Relaxed structures: Mo4Al2CN

The amount of Zn in Mo4Al2CN was varied, by putting it in place of one Al atom in cells of 32 and 16 atoms. In each cell the atoms and the lattice relaxed.

Zn substituting for Al in Mo4Al2CN (P-3m1), 12.5% Zn, relaxed in PBE (Quantum ESPRESSO) (doubtful: the cells may differ in a second way, such as a distortion that only some of them made, so their differences needn't come from the stated change):
{"group": "P3m1", "cell": {"a": 5.931, "c": 13.814}, "sites": [["Al", "1b", "1/3", "2/3", 0.247], ["Al", "3d", 0.3272, 0.1636, 0.2483], ["Al", "3d", 0.5026, 0.0052, 0.7524], ["C", "1c", "2/3", "1/3", 0.9999], ["C", "3d", 0.1674, 0.3348, 0], ["Mo", "1a", 0, 0, 0.0887], ["Mo", "1a", 0, 0, 0.4151], ["Mo", "1b", "1/3", "2/3", 0.6], ["Mo", "1b", "1/3", "2/3", 0.9096], ["Mo", "3d", 0.0003, 0.5002, 0.0894], ["Mo", "3d", 0.0062, 0.5031, 0.4043], ["Mo", "3d", 0.3336, 0.1668, 0.9118], ["Mo", "3d", 0.3433, 0.1717, 0.5904], ["N", "1c", "2/3", "1/3", 0.4953], ["N", "3d", 0.1742, 0.3484, 0.5015], ["Zn", "1a", 0, 0, 0.7499]]}

Zn substituting for Al in Mo4Al2CN (P-3m1), 25% Zn, relaxed in PBE (Quantum ESPRESSO):
16
Lattice="2.9532 0 0 -1.4766 2.5575 0 0 0 27.7876" pbc="T T T"
Mo 1.477 0.853 1.238
Al 0 1.705 3.436
Mo 1.477 0.853 5.636
N 0 0 6.942
Mo 0 1.705 8.227
Zn 1.477 0.853 10.446
Mo 0 1.705 12.681
C 0 0 13.903
Mo 1.477 0.853 15.151
Al 0 1.705 17.345
Mo 1.477 0.853 19.544
N 0 0 20.841
Mo 0 1.705 22.139
Al 1.477 0.853 24.342
Mo 0 1.705 26.542
C 0 0 27.783
